Relaxed structures: Hf3SnS8

One point defect at a time was put into Hf3SnS8: Hf vacancy (site 1 of 2); Hf vacancy (site 2 of 2); H interstitial. The perfect cell has 36 atoms. Its lattice was held, and the atoms relaxed.

A neutral Hf vacancy (site 1 of 2) in Hf3SnS8 (P-3m1), 36-atom cell, relaxed in PBE+D3(BJ) (GPAW):
35
Lattice="0 -6.2717 0 5.4314 -3.1358 0 0 0 23.1025" pbc="T T T"
Sn 0.192 -6.114 0
Sn 3.82 -6.118 0.008
Sn 2.004 -2.969 0.026
S 2.014 -7.16 1.509
S 0.18 -4.009 1.51
S 3.854 -4.003 1.498
S 2.16 -4.803 4.047
S 0.297 -1.764 4.722
S 4.232 -8.394 5.021
Hf 3.421 -6.107 5.65
Hf 1.978 -3.276 5.887
S 1.167 -0.991 6.518
S 5.1 -7.62 6.817
S 3.238 -4.581 7.487
S 1.631 -5.384 10.103
S 5.265 -5.386 10.084
S 3.445 -2.24 10.086
Hf 3.449 -6.427 11.546
Hf 5.256 -3.291 11.538
Hf 1.638 -3.29 11.55
S 5.259 -7.471 12.995
S 3.454 -4.334 12.994
S 1.639 -1.197 12.995
S 1.801 -5.244 15.85
S 5.422 -5.244 15.85
S 3.611 -2.109 15.85
Hf 3.613 -6.288 17.301
Hf 1.802 -3.152 17.302
Hf 5.424 -3.152 17.301
S 5.427 -7.332 18.753
S 3.616 -4.196 18.754
S 1.806 -1.059 18.753
S 3.798 -8.212 21.615
S 1.997 -5.068 21.637
S 0.192 -1.946 21.616

A neutral Hf vacancy (site 2 of 2) in Hf3SnS8 (P-3m1), 36-atom cell, spin-polarized, relaxed in PBE+D3(BJ) (GPAW):
{"group": "P-31m", "cell": {"a": 6.272, "c": 23.103}, "sites": [["Hf", "2d", "1/3", "2/3", 0.5], ["Hf", "2e", 0, 0, 0.2558], ["Hf", "4h", "1/3", "2/3", 0.2553], ["S", "6k", 0, 0.3213, 0.4414], ["S", "6k", 0, 0.3327, 0.1924], ["S", "6k", 0, 0.3333, 0.9353], ["S", "6k", 0, 0.3342, 0.6816], ["Sn", "1a", 0, 0, 0], ["Sn", "2c", "1/3", "2/3", 0]]}

A neutral H interstitial in Hf3SnS8 (P-3m1), 36-atom cell, relaxed in PBE+D3(BJ) (GPAW):
37
Lattice="0 -6.2717 0 5.4314 -3.1358 0 0 0 23.1025" pbc="T T T"
Sn 3.708 -6.278 0.065
Sn 0.011 -0.007 0.065
Sn 1.859 -3.004 0.237
S 1.859 -7.204 1.613
S 0.014 -4.225 1.582
S 3.705 -4.225 1.582
S 3.671 -8.361 4.419
S 1.859 -5.223 4.424
S 0.048 -2.09 4.419
Hf 0.048 -6.272 5.877
Hf 3.671 -6.272 5.877
Hf 1.859 -3.135 5.876
S 1.859 -7.315 7.326
S 0.05 -4.18 7.327
S 3.669 -4.18 7.327
S 3.67 -8.36 10.162
S 1.859 -5.224 10.162
S 0.049 -2.088 10.162
Hf 0.049 -6.269 11.612
Hf 3.67 -6.269 11.612
Hf 1.859 -3.133 11.612
S 1.859 -7.315 13.064
S 0.049 -4.179 13.065
S 3.67 -4.179 13.065
S 3.661 -8.369 15.896
S 1.859 -5.237 15.898
S 0.058 -2.097 15.896
Hf 0.036 -6.276 17.338
Hf 3.683 -6.276 17.338
Hf 1.859 -3.162 17.348
S 1.859 -7.326 18.803
S 0.048 -4.194 18.808
S 3.671 -4.194 18.808
H 1.859 -6.319 20.668
S 1.859 -5.268 21.601
S 3.672 -8.358 21.68
S 0.047 -2.086 21.68
